Crystal record: MgRu2ZnGa2 (P-3m1)

This crystal was modelled from MgIr2ZnGa2 (P-3m1) by replacing Ir by Ru.

How was it computed?
We optimised the atoms and lattice with plane-wave r2SCAN, keeping the symmetry. For comparison we relaxed it with the hybrid HSE06.

Computing times, on virtual CPUs of a shared AMD EPYC server
Method | k-points | One run
r2SCAN | 10×10×7 | 41 s on 1 CPU
r2SCAN+SOC | 10×10×7 | 79 s on 1 CPU
HSE06 | 8×8×6 | 44 s on 4 CPUs
PBEsol+DMFT (w2dynamics) | 12×12×8 | not given
One run is the wall time to compute the 6-atom cell from scratch, at fixed geometry with those k-points, plus any analysis of its bands, orbitals and charges, which differs between methods. DMFT's k-points and times are for primitive cells, which can have fewer atoms, and one run covers its bands and all the iterations of its loop.

The plasma energy is the unscreened one, from the bands' slopes on the Fermi surface, which was sampled on a fine grid of its own, and not on the k-mesh. It is not the plasmon's energy, which is shifted by transitions between bands. Among metals that have been measured, Drude fits to optical data mostly come within 10% of such values for simple and noble metals. They are up to about 40% lower for transition metals and their compounds, and lower still for strongly correlated ones. The mean over directions is a root mean square, and can be far from the value in any one direction: here the values in the basal plane and along c differ by a factor of up to 1.9. The resistivity is only the part that phonons cause in a perfect, ordered crystal, by the Boltzmann equation with harmonic phonons and no thermal expansion. In tests, half of 74 compounds measured 1.1 to 2 times r2SCAN's value, or 1.2 to 2.1 times PBEsol's, in part from their defects. A quarter measured more, carbides often several times as much, and a few about a third less than was computed. The mean over directions is the inverse of the mean conductivity, and is near a polycrystal's value. HSE06 tends to make a metal's bands too wide and its moments too large, so a GGA is often nearer to measurement.

Where are the atoms?
data_MgRu2ZnGa2
_symmetry_space_group_name_H-M 'P-3m1'
_symmetry_Int_Tables_number 164
_cell_length_a 4.328
_cell_length_b 4.328
_cell_length_c 5.281
_cell_angle_alpha 90
_cell_angle_beta 90
_cell_angle_gamma 120
loop_
_atom_site_label
_atom_site_fract_x
_atom_site_fract_y
_atom_site_fract_z
Mg1 0 0 0
Zn1 0 0 0.5
Ga1 0.6667 0.3333 0.2113
Ru1 0.3333 0.6667 0.307

What does the calculation predict?
Property | r2SCAN | HSE06
Formation energy (eV/atom) | −0.210 | −0.262
Volume per atom (Å³) | 14.28 | 14.29
Resistivity from phonons at 300 K (mean over directions), in μΩ cm | 25.3 | n/a
Drude plasma energy (mean over directions), in eV | 4.60 | n/a

It has no band gap in r2SCAN, and the states at the Fermi level are mainly Ru d. It has none in HSE06 either. Dynamical mean-field theory (PBEsol+DMFT in w2dynamics; U = 4.7 eV and J = 0.62 eV on Ru d) describes the paramagnet at 600 K. Such results depend on U and J. The paramagnet is a Fermi liquid. It has a mass enhancement of 1.1 and no large unscreened d moment.

What is known of its stability?
At 0 K, r2SCAN finds no imaginary vibration in a supercell of 192 atoms.